Relaxed structures: InAuSe

In InAuSe, every In atom was replaced by Na or Ag. Each began in the structure of InAuSe, and the atoms and the lattice relaxed within its symmetry.

InAuSe (Cmme), unstable to distortion according to a learned potential, relaxed in PBE (VASP):
{"group": "Cmme", "cell": {"a": 6.119, "b": 10.889, "c": 6.262}, "sites": [["Au", "4f", 0.25, 0.25, 0.5], ["In", "4c", 0, 0, 0], ["Se", "4g", 0, 0.25, 0.1962]]}

NaAuSe (Cmme), held on the lattice of InAuSe, relaxed in PBE (VASP):
{"group": "Cmme", "cell": {"a": 6.119, "b": 10.891, "c": 6.259}, "sites": [["Au", "4f", 0.25, 0.25, 0.5], ["Na", "4c", 0, 0, 0], ["Se", "4g", 0, 0.25, 0.1905]]}
